Relaxed structures: BiSb3

In BiSb3, one Sb atom in 21 (next to 6 Sb) was replaced by Ga, Ge or Sn. All runs used one cell of 28 atoms, in which the atoms and the lattice relaxed.

Ga substituting for Sb (next to 6 Sb) in BiSb3 (R3m), 1 in 21, relaxed in PBEsol (VASP):
{"group": "R3", "cell": {"a": 11.435, "c": 22.772}, "sites": [["Bi", "3a", 0, 0, 0.6165], ["Bi", "9b", 0.0435, 0.8044, 0.2853], ["Bi", "9b", 0.1362, 0.4284, 0.6155], ["Ga", "3a", 0, 0, 0.1199], ["Sb", "3a", 0, 0, 0.3853], ["Sb", "3a", 0, 0, 0.8785], ["Sb", "9b", 0.0436, 0.8184, 0.0547], ["Sb", "9b", 0.0486, 0.8078, 0.7851], ["Sb", "9b", 0.0505, 0.8107, 0.5454], ["Sb", "9b", 0.1425, 0.4282, 0.3852], ["Sb", "9b", 0.1434, 0.4257, 0.1182], ["Sb", "9b", 0.1496, 0.4401, 0.8771]]}

Ge substituting for Sb (next to 6 Sb) in BiSb3 (R3m), 1 in 21, relaxed in PBEsol (VASP):
{"group": "R3", "cell": {"a": 11.467, "c": 22.72}, "sites": [["Bi", "3a", 0, 0, 0.3838], ["Bi", "9b", 0.0431, 0.2383, 0.0511], ["Bi", "9b", 0.139, 0.711, 0.3823], ["Ge", "3a", 0, 0, 0.8793], ["Sb", "3a", 0, 0, 0.1216], ["Sb", "3a", 0, 0, 0.6148], ["Sb", "9b", 0.0436, 0.2305, 0.7888], ["Sb", "9b", 0.0485, 0.2388, 0.2813], ["Sb", "9b", 0.0508, 0.2407, 0.5486], ["Sb", "9b", 0.142, 0.7161, 0.8817], ["Sb", "9b", 0.1433, 0.7159, 0.1214], ["Sb", "9b", 0.1535, 0.7105, 0.6116]]}

Sn substituting for Sb (next to 6 Sb) in BiSb3 (R3m), 1 in 21, relaxed in PBEsol (VASP):
{"group": "R3", "cell": {"a": 11.522, "c": 22.743}, "sites": [["Bi", "3a", 0, 0, 0.6164], ["Bi", "9b", 0.0465, 0.808, 0.2841], ["Bi", "9b", 0.142, 0.4284, 0.6164], ["Sb", "3a", 0, 0, 0.3857], ["Sb", "3a", 0, 0, 0.8791], ["Sb", "9b", 0.047, 0.8098, 0.0522], ["Sb", "9b", 0.0473, 0.8082, 0.785], ["Sb", "9b", 0.0483, 0.8099, 0.5457], ["Sb", "9b", 0.1422, 0.4289, 0.3855], ["Sb", "9b", 0.143, 0.4278, 0.1182], ["Sb", "9b", 0.1447, 0.431, 0.8789], ["Sn", "3a", 0, 0, 0.1206]]}
